Computed properties of Ti10TaNb (C2/m)

This crystal was built from Ti5Ta (Cmmm) by replacing 50% of the Ta by Nb in an ordered pattern.

r2SCAN: meta-GGA DFT (our DFT code), gave the structure
HSE06: hybrid DFT (our DFT code), relaxed for itself
PBEsol: plane-wave DFT (our DFT code), relaxed for itself

Computing times, on virtual CPUs of a shared AMD EPYC server
Method | k-points | One run
r2SCAN (our DFT code) | 6×6×5 | 98 s on 1 CPU
PBEsol (our DFT code) | 6×6×5 | 66 s on 1 CPU
TPSS (VASP) | 6×6×5 | not given
HSE06 (our DFT code) | 6×6×5 | 60 s on 8 CPUs
One run is the wall time to compute the 12-atom cell from scratch, at fixed geometry with those k-points, plus any analysis of its bands, orbitals and charges, which differs between methods.

r2SCAN: This metal's shear constants change too much with the k-mesh or smearing to give. HSE06 tends to make a metal's bands too wide and its moments too large, so a GGA is often nearer to measurement. The density of states is a broadened average over interpolated bands, and can be 20% or more from the value at the Fermi level itself.

The crystal is monoclinic (C2/m). Its primitive cell in extended XYZ format, in Å:
12
Lattice="4.084 0.0016 4.0941 -4.084 -0.0016 4.0941 2.0395 -6.2618 0" pbc="T T T"
Ti 0 0 0
Ti 0 0 4.094
Ti -2.043 -2.123 4.083
Ti 2.041 -2.121 4.106
Ti -0.001 -4.141 4.083
Ti 4.083 -4.139 4.106
Ti 2.029 -4.145 2.047
Ti 2.052 -4.148 6.141
Ti 0.011 -2.117 6.141
Ti -0.012 -2.114 2.047
Nb 2.042 0.001 2.047
Ta -2.042 -0.001 2.047

At 0 K, PBEsol finds no imaginary vibration at the zone centre. In r2SCAN it is unstable against its elements.

Property | Method and value
Formation energy (eV/atom) | r2SCAN gives 0.085, HSE06 gives 0.102, PBEsol gives 0.077
Volume per atom (Å³) | r2SCAN gives 17.45, HSE06 gives 17.45, PBEsol gives 16.83
Bulk modulus (GPa) | r2SCAN gives 124, PBEsol gives 128
Density of states within 0.4 eV of E_F (states/eV per atom) | r2SCAN gives 1.46, HSE06 gives 1.04, PBEsol gives 1.54
Shear modulus (GPa) | PBEsol gives 23
Debye temperature from elasticity (K) | PBEsol gives 252

It has no band gap in r2SCAN, and the states at the Fermi level are mainly Ti d. It has none in HSE06 either. The machine-learned potential PET-OMAD-S has no result, as it relaxes the crystal to another structure.